Orthorhombic PbCdSn2Te3Se from first principles

This crystal was built from PbCdSn2Se4 (Pmmm; itself made from PbSnTe2 by substitution) by replacing 75% of the Se by Te in an ordered pattern.

The geometry is from r2SCAN (500 eV cutoff) under symmetry constraints. Values from PBEsol and the machine-learned potential PET-MAD-S 1.6 follow a separate relaxation.

Computing times, on virtual CPUs of a shared AMD EPYC server
Method | k-points | One run
r2SCAN | 8×6×4 | 1.9 min on 1 CPU
PBEsol | 8×6×4 | 83 s on 1 CPU
HSE06 | 8×6×4 | 60 s on 8 CPUs
PET-MAD-S 1.6 | n/a | under 1 s on 1 CPU
One run is the wall time to compute the 8-atom cell from scratch, at fixed geometry with those k-points, plus any analysis of its bands, orbitals and charges, which differs between methods.

A machine-learned potential finds that this structure, once disturbed, distorts and gains at least 11 meV per atom.

data_PbCdSn2Te3Se
_symmetry_space_group_name_H-M 'Pmmm'
_symmetry_Int_Tables_number 47
_cell_length_a 4.373
_cell_length_b 6.363
_cell_length_c 8.811
_cell_angle_alpha 90
_cell_angle_beta 90
_cell_angle_gamma 90
loop_
_atom_site_label
_atom_site_fract_x
_atom_site_fract_y
_atom_site_fract_z
Se1 0 0.5 0
Te1 0.5 0 0.2296
Te2 0 0.5 0.5
Cd1 0 0 0
Sn1 0.5 0.5 0.2317
Pb1 0 0 0.5

Cd has 2 Se at 3.18 and 4 Te at 2.98 Å; Sn has 2 Se at 2.99 and 4 Te at 3.18 to 3.22 Å.

Property | r2SCAN | PBEsol | PET-MAD-S 1.6
Formation energy (eV/atom) | −0.387 | −0.331 | −0.403
Volume per atom (Å³) | 30.65 | 29.47 | 30.79
Bulk modulus (GPa) | n/a | 50 | 43
Shear modulus (GPa) | n/a | 24 | 23
Debye temperature from elasticity (K) | n/a | 197 | 192

It has no band gap in r2SCAN. It has none in HSE06 either.

At 0 K, r2SCAN finds it unstable, with imaginary vibration at the zone centre (down to 64i cm⁻¹).